Relaxed structures: Ni9Al2Ge

In Ni9Al2Ge, every Ni atom was replaced by Co, Pd or Pt. Each began in the structure of Ni9Al2Ge, and the atoms and the lattice relaxed within its symmetry.

Ni9Al2Ge (P-3m1), spin-polarized, relaxed in r2SCAN (VASP) (doubtful):
{"group": "P-3m1", "cell": {"a": 4.991, "c": 6.113}, "sites": [["Al", "2d", "1/3", "2/3", 0.6619], ["Ge", "1a", 0, 0, 0], ["Ni", "3e", 0, 0.5, 0], ["Ni", "6i", 0.1667, 0.3334, 0.333]]}

Pt9Al2Ge (P-3m1), unstable to distortion according to a learned potential, relaxed in r2SCAN (VASP):
{"group": "P-3m1", "cell": {"a": 5.519, "c": 6.769}, "sites": [["Al", "2d", "1/3", "2/3", 0.665], ["Ge", "1a", 0, 0, 0], ["Pt", "3e", 0, 0.5, 0], ["Pt", "6i", 0.1678, 0.3355, 0.336]]}

Pt9Al2Ge (P-3m1), held on the lattice of Ni9Al2Ge, relaxed in PBEsol (VASP):
{"group": "P-3m1", "cell": {"a": 4.981, "c": 6.099}, "sites": [["Al", "2d", "1/3", "2/3", 0.6662], ["Ge", "1a", 0, 0, 0], ["Pt", "3e", 0, 0.5, 0], ["Pt", "6i", 0.1673, 0.3345, 0.3348]]}
